Relaxed structures from a DFT study of interstitial Ti in CdSe (P63mc)

They can include metastable forms and reference structures, such as a clean host or a free molecule. Learned potentials proposed many of the starting structures, and made any amorphous part.

A periodic cell (Cd24Se24Ti, charge +4), relaxed in r2SCAN+rVV10:
49
Lattice="8.6326 0 -7.0431 -4.3163 7.476 -7.0431 4.3163 7.476 7.0431" pbc="T T T"
Ti 4.503 7.559 -12.657
Se 4.374 4.918 -7.903
Se 2.037 8.715 -7.923
Se 6.464 8.8 -7.887
Cd 8.498 2.847 -7.26
Cd 6.409 6.315 -7.058
Cd 4.22 9.895 -7.085
Cd 2.305 6.272 -7.043
Cd 8.647 9.988 -6.991
Se 6.809 13.874 -4.637
Se 8.694 2.275 -4.53
Se -2.278 6.388 -4.538
Se 4.421 9.96 -4.47
Se 6.43 6.222 -4.444
Se 2.221 6.344 -4.432
Se 8.678 9.904 -4.37
Se 0.143 10.051 -4.382
Se 4.221 2.518 -4.33
Cd 6.327 1.315 -3.457
Cd 0.314 4.914 -3.491
Cd 4.304 5.017 -3.474
Cd 8.631 5.287 -3.52
Cd 6.506 8.692 -3.49
Cd 10.828 8.703 -3.451
Cd 2.281 8.789 -3.462
Cd 4.214 12.342 -3.543
Cd 2.102 1.25 -3.393
Cd -1.895 8.865 -3.388
Cd 8.665 12.3 -3.432
Cd 0.103 12.509 -3.441
Se 8.477 4.887 -0.95
Se 4.599 12.348 -0.96
Se 4.254 4.918 -0.854
Se 0.019 5.266 -0.926
Se 6.506 8.651 -0.869
Se 10.827 8.705 -0.764
Se 2.17 8.804 -0.847
Se 0.042 12.546 -0.753
Se 1.904 1.122 -0.629
Cd 10.604 6.113 -0.281
Cd 2.456 13.472 -0.25
Cd 6.376 6.193 0.023
Cd 2.259 6.342 0.044
Cd 4.383 9.88 0.035
Cd 4.184 2.459 0.052
Cd 8.584 9.91 0.077
Se 2.252 6.217 2.686
Se 6.548 6.292 2.676
Se 4.309 9.986 2.688

A periodic cell (Cd24Se24Ti, charge +2, atomic moments summing to 1.7 μB), relaxed in r2SCAN+rVV10:
49
Lattice="8.6326 0 -7.0431 -4.3163 7.476 -7.0431 4.3163 7.476 7.0431" pbc="T T T"
Ti 4.291 7.479 -13.181
Cd 4.334 4.906 -10.455
Se 2.033 8.699 -7.878
Se 6.469 8.844 -7.865
Se 4.365 4.92 -7.85
Cd 8.557 2.919 -7.147
Cd 2.247 6.231 -7
Cd 6.392 6.361 -7
Cd -0.129 9.944 -6.96
Cd 4.211 9.882 -7
Cd 8.643 10.066 -6.951
Cd 4.354 2.421 -6.94
Se 8.62 2.358 -4.499
Se -2.286 6.338 -4.477
Se 6.613 13.779 -4.492
Se 6.426 6.209 -4.38
Se 2.132 6.303 -4.381
Se 4.375 9.972 -4.382
Se 4.24 2.499 -4.309
Se 8.668 9.937 -4.32
Se 0.044 10.029 -4.331
Cd 8.587 4.938 -3.621
Cd -0.04 5.051 -3.633
Cd 4.367 12.48 -3.638
Cd 4.252 5.009 -3.484
Cd 6.501 8.691 -3.478
Cd 2.207 8.78 -3.465
Cd 2.083 1.268 -3.416
Cd 6.388 1.297 -3.444
Cd 10.812 8.671 -3.444
Cd -2.073 8.807 -3.43
Se 8.388 4.846 -0.974
Se -0.048 5.286 -0.985
Se 4.537 12.356 -0.988
Se 4.202 4.941 -0.843
Se 6.536 8.674 -0.84
Se 2.149 8.825 -0.829
Se 0.001 12.615 -0.773
Se 1.949 1.179 -0.718
Se 10.905 8.645 -0.741
Cd 10.464 6.017 -0.114
Cd 2.476 13.514 -0.085
Cd 6.333 6.205 0.036
Cd 2.167 6.346 0.046
Cd 4.385 9.898 0.04
Se 2.146 6.191 2.692
Se 6.506 6.278 2.684
Se 4.273 10.002 2.691
Cd 4.354 5.042 3.574

A periodic cell (Cd24Se24Ti, atomic moments summing to 1.6 μB), relaxed in r2SCAN+rVV10:
49
Lattice="8.6326 0 -7.0431 -4.3163 7.476 -7.0431 4.3163 7.476 7.0431" pbc="T T T"
Cd 2.086 8.68 -10.413
Cd 6.522 8.697 -10.362
Se 4.383 4.824 -7.917
Se 2.067 8.643 -7.804
Se 6.403 8.792 -7.76
Cd 6.327 13.51 -7.098
Cd 2.292 6.15 -7.033
Cd 6.347 6.279 -6.972
Cd -0.115 9.847 -6.951
Cd 4.191 9.95 -6.992
Ti 8.684 0.841 -6.322
Se -2.312 6.327 -4.545
Se 4.3 2.439 -4.351
Se 2.216 6.229 -4.412
Se 6.454 6.163 -4.352
Se 4.342 9.949 -4.361
Se 6.529 13.712 -4.433
Se -0.001 9.905 -4.322
Se 8.668 9.893 -4.336
Se 8.613 2.34 -4.238
Cd -0.078 5.115 -3.754
Cd 8.638 4.919 -3.57
Cd 4.361 12.457 -3.564
Cd 4.296 4.923 -3.46
Cd 2.195 8.701 -3.478
Cd 6.484 8.67 -3.498
Cd 0.009 12.404 -3.481
Cd 8.642 12.391 -3.511
Cd 10.827 8.668 -3.433
Se -0.034 5.75 -1.196
Se 2.127 1.064 -0.864
Se 8.48 4.895 -0.929
Se 4.507 12.344 -0.925
Se 4.244 4.863 -0.823
Se 6.519 8.624 -0.849
Se 10.876 8.572 -0.786
Se 2.26 8.802 -0.84
Se -0.012 12.389 -0.836
Cd 0.073 3.344 -0.261
Cd 2.317 13.479 -0.161
Cd 6.379 6.151 0.042
Cd 2.238 6.32 0.039
Cd 8.695 9.807 0.059
Cd 0.037 9.886 0.062
Cd 4.436 9.922 0.085
Se 2.17 6.184 2.671
Se 6.47 6.199 2.68
Se 4.296 10.013 2.721
Cd 6.439 8.703 3.545

A periodic cell (Cd24Se24Ti, atomic moments summing to 2.8 μB), relaxed in r2SCAN+rVV10:
49
Lattice="8.6326 0 -7.0431 -4.3163 7.476 -7.0431 4.3163 7.476 7.0431" pbc="T T T"
Ti 4.319 7.468 -13.261
Cd 4.338 4.912 -10.459
Se 4.355 4.925 -7.843
Se 2.076 8.708 -7.846
Se 6.492 8.79 -7.85
Cd 4.362 2.419 -6.972
Cd 2.232 6.23 -6.997
Cd 6.429 6.3 -7.002
Cd -0.102 9.944 -6.964
Cd 4.265 9.888 -6.988
Cd 8.657 10.049 -6.974
Se 8.625 2.346 -4.47
Se -2.275 6.319 -4.453
Se 6.629 13.783 -4.454
Se 6.465 6.197 -4.375
Se 2.146 6.279 -4.371
Se 4.37 9.98 -4.365
Se 4.283 2.501 -4.338
Se 8.665 9.937 -4.338
Se 0.032 10.012 -4.33
Cd 8.63 4.892 -3.634
Cd -0.063 5.05 -3.642
Cd 4.421 12.512 -3.633
Cd 2.127 1.263 -3.466
Cd 4.283 5.001 -3.49
Cd 6.502 8.687 -3.491
Cd 10.811 8.673 -3.469
Cd 2.2 8.766 -3.479
Cd 0.053 12.504 -3.462
Cd 6.413 1.284 -3.42
Cd -2.096 8.782 -3.425
Se 8.443 4.843 -0.978
Se -0.027 5.198 -0.981
Se 4.517 12.357 -0.973
Se 4.245 4.944 -0.852
Se 6.524 8.674 -0.851
Se 2.06 1.196 -0.81
Se 10.849 8.649 -0.811
Se 2.158 8.781 -0.84
Se 0.01 12.555 -0.805
Cd -0.033 2.796 -0.122
Cd 10.513 6.048 -0.094
Cd 2.444 13.553 -0.097
Cd 6.386 6.199 0.025
Cd 2.172 6.296 0.027
Cd 4.37 9.9 0.035
Se 2.169 6.187 2.669
Se 6.523 6.255 2.665
Se 4.291 9.992 2.677

A periodic cell (Cd24Se24Ti, charge +1, atomic moments summing to 2.3 μB), relaxed in r2SCAN+rVV10:
49
Lattice="8.6326 0 -7.0431 -4.3163 7.476 -7.0431 4.3163 7.476 7.0431" pbc="T T T"
Ti 4.311 7.496 -13.226
Cd 4.324 4.907 -10.456
Se 4.357 4.918 -7.842
Se 2.046 8.705 -7.845
Se 6.469 8.814 -7.848
Cd 4.358 2.416 -6.963
Cd 2.236 6.225 -6.996
Cd 6.404 6.329 -6.993
Cd 4.23 9.896 -6.996
Cd 8.626 10.074 -6.966
Se 8.612 2.329 -4.456
Se -2.295 6.327 -4.465
Se 6.449 6.197 -4.37
Se 2.124 6.294 -4.371
Se 4.363 9.975 -4.371
Se 6.6 13.781 -4.447
Se 4.254 2.513 -4.334
Se 8.651 9.936 -4.334
Se 0.025 10.032 -4.326
Cd 8.613 4.901 -3.624
Cd -0.067 5.055 -3.619
Cd 4.384 12.493 -3.625
Cd 4.26 5.013 -3.491
Cd 6.493 8.685 -3.483
Cd 10.799 8.68 -3.458
Cd 2.188 8.779 -3.474
Cd 0.037 12.521 -3.455
Cd 2.096 1.285 -3.447
Cd 6.374 1.292 -3.416
Cd -2.086 8.785 -3.421
Se 8.414 4.856 -0.97
Se -0.047 5.234 -0.967
Se 4.511 12.365 -0.971
Se 2.035 1.221 -0.783
Se 4.214 4.971 -0.85
Se 10.876 8.644 -0.787
Se 6.518 8.682 -0.843
Se 2.133 8.819 -0.836
Se -0.009 12.605 -0.786
Cd -0.045 2.846 -0.092
Cd 10.481 6.044 -0.071
Cd 2.45 13.574 -0.102
Cd 6.357 6.208 0.037
Cd 2.152 6.337 0.042
Cd 4.362 9.908 0.035
Cd 4.211 2.504 0.086
Se 2.149 6.194 2.681
Se 6.508 6.276 2.68
Se 4.267 10.008 2.678

A periodic cell (Cd24Se24Ti, charge +3, atomic moments summing to 0.9 μB), relaxed in r2SCAN+rVV10:
49
Lattice="8.6326 0 -7.0431 -4.3163 7.476 -7.0431 4.3163 7.476 7.0431" pbc="T T T"
Ti 4.526 7.382 -12.893
Se 4.398 4.939 -7.916
Se 2.045 8.726 -7.865
Se 6.495 8.821 -7.917
Cd 4.349 2.453 -6.976
Cd 2.305 6.257 -7.032
Cd 6.431 6.344 -7.045
Cd 4.259 9.872 -7.031
Cd 8.651 10.051 -6.988
Cd -0.08 10.002 -6.923
Se -2.242 6.323 -4.577
Se 6.69 13.87 -4.551
Se 8.608 2.282 -4.541
Se 6.473 6.188 -4.43
Se 2.189 6.349 -4.415
Se 4.42 9.947 -4.416
Se 8.668 9.926 -4.363
Se 4.22 2.541 -4.339
Se 0.073 10.074 -4.297
Cd 0.202 4.94 -3.562
Cd 8.635 4.986 -3.611
Cd 4.408 12.427 -3.649
Cd 4.296 5.039 -3.485
Cd 6.527 8.654 -3.484
Cd 10.798 8.676 -3.452
Cd -2.053 8.844 -3.466
Cd 2.236 8.813 -3.457
Cd 8.624 12.353 -3.463
Cd 2.117 1.26 -3.404
Cd 6.333 1.352 -3.412
Cd 0.083 12.554 -3.392
Se 8.431 4.84 -0.981
Se 0.006 5.249 -0.967
Se 4.638 12.316 -1.015
Se 4.251 4.966 -0.851
Se 6.558 8.659 -0.852
Se 10.883 8.667 -0.771
Se 2.165 8.82 -0.83
Se 2.002 1.189 -0.667
Se 0.033 12.672 -0.663
Cd 2.56 13.541 -0.311
Cd 10.473 6.101 -0.16
Cd -0.084 2.85 -0.148
Cd 4.406 9.865 0.032
Cd 6.382 6.203 0.056
Cd 2.215 6.342 0.054
Se 2.203 6.187 2.7
Se 6.566 6.266 2.715
Se 4.292 9.961 2.683

A periodic cell (Cd24Se24Ti, charge +4), relaxed in r2SCAN+rVV10:
49
Lattice="8.6326 0 -7.0431 -4.3163 7.476 -7.0431 4.3163 7.476 7.0431" pbc="T T T"
Ti 4.393 7.513 -12.669
Se 4.367 4.907 -7.909
Se 2.031 8.688 -7.919
Se 6.475 8.813 -7.907
Cd 2.277 6.233 -7.059
Cd 6.391 6.332 -7.076
Cd 4.219 9.856 -7.083
Cd 8.657 9.991 -6.982
Se 8.649 2.244 -4.559
Se -2.342 6.386 -4.563
Se 6.753 13.849 -4.613
Se 6.401 6.222 -4.459
Se 4.397 9.926 -4.467
Se 2.177 6.325 -4.447
Se 8.67 9.88 -4.359
Se 0.119 10.054 -4.365
Se 4.214 2.529 -4.342
Cd 0.266 4.9 -3.511
Cd 4.275 5.029 -3.481
Cd 8.575 5.239 -3.523
Cd 6.49 8.679 -3.48
Cd 2.247 8.762 -3.465
Cd 4.145 12.294 -3.528
Cd 2.115 1.252 -3.393
Cd 6.303 1.318 -3.448
Cd 10.815 8.669 -3.428
Cd -1.944 8.853 -3.426
Cd 8.647 12.281 -3.438
Cd 0.056 12.508 -3.412
Se 4.56 12.317 -0.954
Se 4.226 4.937 -0.861
Se 8.414 4.852 -0.95
Se -0.013 5.254 -0.941
Se 6.52 8.651 -0.859
Se 2.165 8.791 -0.847
Se 1.959 1.154 -0.661
Se 10.86 8.652 -0.727
Se 0.021 12.569 -0.714
Cd -0.092 2.824 -0.25
Cd 10.543 6.055 -0.28
Cd 2.45 13.52 -0.26
Cd 6.34 6.199 0.042
Cd 4.213 2.487 0.061
Cd 2.212 6.332 0.054
Cd 4.381 9.85 0.054
Cd 8.614 9.9 0.072
Se 2.2 6.186 2.697
Se 6.506 6.282 2.691
Se 4.29 9.955 2.701

A periodic cell (Cd24Se24Ti, charge +4), relaxed in r2SCAN+rVV10:
49
Lattice="8.6326 0 -7.0431 -4.3163 7.476 -7.0431 4.3163 7.476 7.0431" pbc="T T T"
Cd 4.487 4.981 -10.55
Cd 6.513 8.757 -10.447
Se 4.059 5.03 -7.956
Se 2.054 8.622 -7.945
Se 6.473 8.667 -7.823
Cd 4.244 9.732 -7.161
Cd 6.3 6.139 -7.055
Cd 8.607 2.487 -7.04
Cd -2.323 6.318 -6.971
Cd -0.043 9.897 -6.999
Cd 8.611 9.942 -6.995
Cd 2.159 6.327 -6.645
Ti 4.284 12.526 -5.341
Se 6.34 13.674 -4.584
Se 8.658 2.435 -4.364
Se 4.283 2.543 -4.422
Se 6.37 6.226 -4.385
Se 0.01 9.956 -4.384
Se 8.582 10.028 -4.375
Se 4.321 10.298 -4.386
Se -2.126 6.306 -4.346
Se 2.218 6.359 -4.088
Cd 8.615 4.994 -3.952
Cd 6.528 8.675 -3.55
Cd 2.201 1.326 -3.454
Cd 6.426 1.4 -3.528
Cd 10.732 8.808 -3.45
Cd 4.305 4.948 -3.356
Cd 0.018 5.02 -3.442
Cd 2.113 8.86 -3.345
Cd 5.372 12.348 -2.521
Se 0.049 12.381 -0.959
Se 2.116 1.246 -0.857
Se 6.359 8.825 -0.93
Se -0.121 4.981 -0.791
Se 2.142 8.732 -0.759
Se 10.686 8.811 -0.809
Se 4.193 4.926 -0.738
Se 8.5 4.97 -0.723
Cd 10.903 6.286 -0.508
Se 4.262 12.461 -0.304
Cd 6.175 6.403 -0.065
Cd 2.028 6.229 0.042
Cd 8.509 10.036 -0.005
Cd 4.244 9.871 0.237
Se 6.706 6.165 2.639
Se 2.194 6.306 2.726
Se 4.317 9.963 2.831
Cd 4.316 4.938 3.443

A periodic cell (Cd24Se24Ti, charge +3, atomic moments summing to 0.9 μB), relaxed in r2SCAN+rVV10:
49
Lattice="8.6326 0 -7.0431 -4.3163 7.476 -7.0431 4.3163 7.476 7.0431" pbc="T T T"
Cd 2.169 8.369 -10.663
Cd 6.409 8.747 -10.462
Se 2.181 8.96 -8.031
Se 4.308 5.059 -7.85
Se 6.552 8.628 -7.833
Cd 2.106 6.302 -7.164
Cd -0.113 9.871 -6.967
Cd 8.59 2.466 -6.938
Cd 4.343 2.583 -6.931
Cd 6.523 6.148 -6.921
Cd 4.47 9.89 -6.935
Se 1.879 6.46 -4.524
Se 6.468 13.476 -4.514
Se -2.251 6.294 -4.368
Se 8.659 9.91 -4.364
Se -0.106 10.042 -4.376
Se 4.388 9.891 -4.343
Se 4.497 2.641 -4.215
Se 8.496 2.586 -4.237
Se 6.507 6.06 -4.173
Cd 3.942 5.244 -3.768
Cd 9.045 5.152 -3.71
Cd 2.237 1.32 -3.465
Cd -0.128 5.041 -3.469
Cd 2.106 8.9 -3.52
Cd 4.285 12.379 -3.506
Cd 8.666 12.378 -3.462
Cd 0.155 12.511 -3.526
Cd 6.555 8.675 -3.403
Ti 6.4 3.881 -2.434
Se 8.491 4.847 -1.056
Se 4.474 4.895 -1.068
Se 2.235 8.814 -0.901
Se -0.039 12.413 -0.91
Se 4.267 12.539 -0.894
Se 2.079 1.223 -0.837
Se 0.052 4.946 -0.818
Se 10.744 8.747 -0.83
Se 6.522 8.804 -0.779
Cd 10.817 6.247 -0.096
Cd 2.115 6.36 -0.093
Cd 6.521 6.336 0.032
Cd 0.041 9.954 0.045
Cd 4.357 10.073 0.045
Cd 2.078 13.678 0.04
Se 2.442 6.417 2.52
Se 6.582 6.314 2.63
Se 4.43 10.065 2.677
Cd 2.265 8.872 3.566

A periodic cell (Cd24Se24Ti, charge +3, atomic moments summing to 0.9 μB), relaxed in r2SCAN+rVV10:
49
Lattice="8.6326 0 -7.0431 -4.3163 7.476 -7.0431 4.3163 7.476 7.0431" pbc="T T T"
Cd 4.41 5.033 -10.504
Cd 2.256 8.775 -10.45
Se 6.831 8.521 -8.066
Se 4.314 5.034 -7.876
Se 2.217 8.903 -7.715
Cd 4.75 9.754 -7.394
Cd 8.576 2.416 -6.982
Cd 4.385 2.551 -6.995
Cd 6.553 6.075 -7.009
Cd 2.166 6.278 -7.01
Cd 6.388 13.707 -6.929
Ti 2.443 11.058 -5.841
Se 4.275 9.985 -4.568
Se 0.245 10.092 -4.564
Se 2.176 6.148 -4.386
Se -2.044 6.16 -4.429
Se 6.465 6.177 -4.36
Se 8.683 10.043 -4.414
Se 4.376 2.408 -4.349
Se 8.755 2.475 -4.322
Se 6.562 13.768 -4.304
Cd -2.017 8.642 -3.664
Cd 6.674 8.646 -3.583
Cd 0.052 4.853 -3.493
Cd 4.314 4.91 -3.493
Cd 10.786 8.727 -3.484
Cd 4.448 12.52 -3.475
Cd 8.595 4.942 -3.397
Cd 2.149 8.56 -3.449
Se 1.995 1.062 -0.976
Se 6.507 8.918 -0.976
Se 0.066 4.868 -0.862
Se 2.257 8.651 -0.865
Se 10.75 8.669 -0.851
Se 4.334 12.509 -0.885
Se 4.348 4.915 -0.817
Se -0.123 12.429 -0.837
Se 8.464 4.875 -0.647
Cd 4.031 2.358 -0.176
Cd 6.333 6.522 -0.156
Cd 0.161 9.969 0.012
Cd 4.32 10.035 -0.006
Cd 2.095 13.562 0
Cd 2.147 6.165 0.067
Se 6.473 5.959 2.489
Se 4.338 9.861 2.61
Se 2.061 6.23 2.707
Cd 6.502 8.669 3.438
Cd 4.188 5.046 3.611

A periodic cell (Cd24Se24Ti, charge +2, atomic moments summing to 1.7 μB), relaxed in r2SCAN+rVV10:
49
Lattice="8.6326 0 -7.0431 -4.3163 7.476 -7.0431 4.3163 7.476 7.0431" pbc="T T T"
Cd 6.439 8.794 -10.52
Se 4.501 4.895 -7.992
Se 6.392 8.705 -7.907
Se 2.047 8.685 -7.797
Cd 2.441 6.102 -7.116
Cd 4.36 2.435 -6.975
Cd 6.547 6.246 -7.003
Cd 8.557 9.882 -6.995
Cd 4.258 9.97 -6.969
Cd 8.637 2.465 -6.949
Ti -0.065 7.538 -6.007
Se -2.035 6.303 -4.51
Se 2.04 6.341 -4.455
Se 0.06 9.837 -4.502
Se 6.449 6.315 -4.383
Se 8.716 9.995 -4.377
Se 6.504 13.771 -4.353
Se 4.289 2.523 -4.322
Se 8.606 2.528 -4.318
Se 4.409 10.051 -4.334
Cd 4.289 5.05 -3.618
Cd 8.651 12.488 -3.586
Cd 8.566 5.027 -3.472
Cd 6.558 8.787 -3.459
Cd 2.201 1.191 -3.396
Cd 6.456 1.294 -3.437
Cd 0.003 4.912 -3.426
Cd 2.327 8.797 -3.4
Cd 4.367 12.526 -3.426
Se 4.276 5.262 -0.966
Se -0.258 12.314 -0.98
Se 0.032 4.95 -0.82
Se 8.527 4.967 -0.836
Se 10.829 8.696 -0.827
Se 2.181 8.832 -0.8
Se 6.468 8.815 -0.823
Se 2.238 1.18 -0.693
Se 4.309 12.61 -0.733
Cd 4.307 2.859 -0.169
Cd 1.824 13.496 -0.149
Cd 10.659 6.224 0.043
Cd 2.083 6.338 0.05
Cd 6.484 6.34 0.068
Cd 4.346 10.062 0.119
Se 2.106 6.223 2.669
Se 6.476 6.195 2.716
Se 4.38 9.932 2.751
Cd 4.266 4.955 3.417
Cd 2.2 8.704 3.576

A periodic cell (Cd48Se48Ti, charge +1, atomic moments summing to 2.3 μB), relaxed in r2SCAN+rVV10:
97
Lattice="0 0 14.0861 12.9489 7.476 0 0 14.9521 0" pbc="T T T"
Ti -0.001 0.011 0.86
Se 12.943 9.833 2.549
Se 2.045 13.78 2.546
Se 4.34 2.509 2.595
Se 2.161 6.195 2.599
Se 6.507 6.252 2.601
Se 0 9.943 2.594
Se 4.28 9.987 2.603
Se 8.605 9.981 2.594
Se 6.448 13.733 2.599
Se 10.784 13.668 2.602
Se 8.67 17.457 2.6
Se 10.921 21.252 2.555
Cd 12.947 12.409 3.441
Cd 4.276 12.493 3.441
Cd 8.682 19.96 3.435
Cd 4.348 4.997 3.486
Cd 2.148 8.69 3.487
Cd 6.444 8.746 3.486
Cd 8.596 12.466 3.49
Cd 6.498 16.227 3.49
Cd 10.804 16.163 3.489
Cd 2.24 1.3 3.58
Cd 10.701 8.771 3.584
Cd 0.015 12.364 3.584
Se 4.318 4.974 6.12
Se 8.653 4.996 6.079
Se 2.143 8.724 6.12
Se 6.48 8.732 6.12
Se 8.625 12.446 6.122
Se 12.946 12.433 6.083
Se 4.292 12.475 6.084
Se 6.464 16.21 6.122
Se 10.805 16.2 6.122
Se 2.155 1.249 6.191
Se 10.787 8.72 6.194
Se 0.003 12.462 6.195
Cd 4.325 2.501 7.045
Cd 2.151 6.224 6.963
Cd 6.481 6.23 6.962
Cd 0.001 9.956 7.047
Cd 4.31 9.975 6.962
Cd 8.617 9.972 7.048
Cd 6.466 13.708 6.963
Cd 10.792 13.699 6.962
Cd 8.637 17.45 6.963
Cd 12.946 9.98 7.053
Cd 2.171 13.705 7.056
Cd 10.777 21.172 7.051
Se 2.164 6.248 9.609
Se 6.45 6.231 9.608
Se 4.322 9.95 9.608
Se 6.493 13.71 9.609
Se 10.773 13.725 9.608
Se 8.621 17.424 9.609
Se 4.29 2.481 9.693
Se 10.784 6.226 9.698
Se 8.651 9.955 9.695
Se 12.941 9.971 9.701
Se 2.158 13.709 9.704
Se 12.947 17.472 9.694
Cd 8.595 4.964 10.43
Cd 4.346 12.442 10.428
Cd 12.941 12.499 10.429
Cd 4.301 4.99 10.501
Cd 2.163 8.728 10.502
Cd 6.471 8.712 10.502
Cd 8.637 12.464 10.501
Cd 6.468 16.19 10.502
Cd 10.781 16.205 10.502
Cd 2.139 1.243 10.578
Cd 10.798 8.71 10.579
Cd 12.945 19.954 10.578
Se 8.426 4.868 13.089
Se 4.509 12.345 13.087
Se 12.937 12.693 13.088
Se 4.244 4.949 13.152
Se 6.529 8.684 13.152
Se 2.155 8.796 13.152
Se 8.692 12.423 13.152
Se 6.402 16.162 13.153
Se 10.788 16.276 13.153
Se 2.032 1.19 13.267
Se 10.891 8.645 13.267
Se 12.945 20.073 13.266
Cd 8.677 9.935 14.049
Cd 0 10.033 14.05
Cd 12.922 10.315 13.962
Cd 2.454 13.547 13.958
Cd 10.489 20.997 13.976
Cd 4.257 2.465 14.051
Cd 6.365 6.221 14.057
Cd 2.192 6.324 14.054
Cd 4.37 9.885 14.058
Cd 6.573 13.698 14.053
Cd 10.735 13.806 14.058
Cd 8.568 17.355 14.055

A periodic cell (Cd48Se48Ti, charge +3, atomic moments summing to 0.9 μB), relaxed in r2SCAN+rVV10:
97
Lattice="0 0 14.0861 12.9489 7.476 0 0 14.9521 0" pbc="T T T"
Ti 0.179 14.845 1.152
Se 2.039 13.787 2.438
Se 10.985 6.366 2.484
Se 12.919 9.74 2.496
Se 2.187 6.179 2.612
Se 6.54 6.24 2.597
Se 0.021 9.934 2.604
Se 4.275 9.947 2.607
Se 8.582 10 2.593
Se 10.832 13.642 2.609
Se 6.491 13.761 2.596
Se 8.713 17.425 2.596
Se 4.366 17.46 2.602
Cd 8.663 19.9 3.448
Cd 0.04 4.921 3.469
Cd 4.377 4.999 3.515
Cd 2.145 8.662 3.534
Cd 6.457 8.718 3.516
Cd 4.494 12.376 3.52
Cd 8.639 12.481 3.518
Cd 10.839 16.131 3.523
Cd 6.526 16.248 3.531
Cd 2.269 1.348 3.591
Cd 10.63 8.801 3.636
Cd 12.928 19.805 3.595
Se 0.021 4.926 6.095
Se 4.335 4.957 6.138
Se 6.502 8.719 6.137
Se 8.649 12.439 6.139
Se 4.306 12.472 6.12
Se 6.474 16.217 6.149
Se 10.833 16.196 6.144
Se 8.691 19.946 6.077
Se 2.147 8.717 6.153
Se 10.804 8.713 6.222
Se 0.025 12.476 6.185
Se 2.157 16.18 6.181
Cd 2.173 6.214 6.976
Cd 6.502 6.211 6.965
Cd 4.328 9.947 6.971
Cd 6.503 13.715 6.973
Cd 10.818 13.694 6.971
Cd 8.661 17.444 6.968
Cd 0.014 2.486 7.09
Cd 0.016 9.968 7.074
Cd 8.628 9.97 7.072
Cd 2.181 13.702 7.09
Cd 4.325 17.441 7.069
Cd 10.799 21.166 7.077
Se 6.462 6.217 9.606
Se 2.183 6.254 9.616
Se 4.337 9.929 9.61
Se 6.527 13.718 9.612
Se 10.799 13.732 9.612
Se 8.636 17.417 9.609
Se 0.012 2.488 9.737
Se 0.015 10.032 9.725
Se 8.661 9.955 9.716
Se 2.19 13.7 9.747
Se 4.273 17.416 9.72
Se 10.805 21.174 9.726
Cd 0.014 5.033 10.421
Cd 4.405 12.416 10.396
Cd 8.601 19.903 10.416
Cd 4.313 4.984 10.497
Cd 2.17 8.729 10.508
Cd 6.483 8.694 10.499
Cd 8.667 12.47 10.503
Cd 6.48 16.198 10.496
Cd 10.801 16.21 10.499
Cd 10.803 8.711 10.574
Cd 0.015 12.501 10.622
Cd 2.138 16.181 10.628
Se 0.013 5.227 13.084
Se 4.609 12.296 13.069
Se 8.43 19.807 13.081
Se 4.239 4.949 13.152
Se 6.549 8.663 13.152
Se 2.154 8.811 13.161
Se 8.732 12.434 13.156
Se 6.396 16.174 13.152
Se 10.806 16.287 13.153
Se 10.91 8.649 13.289
Se 1.988 1.162 13.382
Se 0.008 12.668 13.377
Cd 2.536 13.518 13.749
Cd 10.454 6.099 13.918
Cd 12.871 10.33 13.925
Cd 8.667 9.953 14.045
Cd 6.625 13.721 14.046
Cd 8.579 17.345 14.048
Cd 4.269 2.485 14.062
Cd 6.365 6.204 14.052
Cd 2.205 6.337 14.07
Cd 4.39 9.844 14.064
Cd 0.003 10.034 14.065
Cd 10.766 13.821 14.068
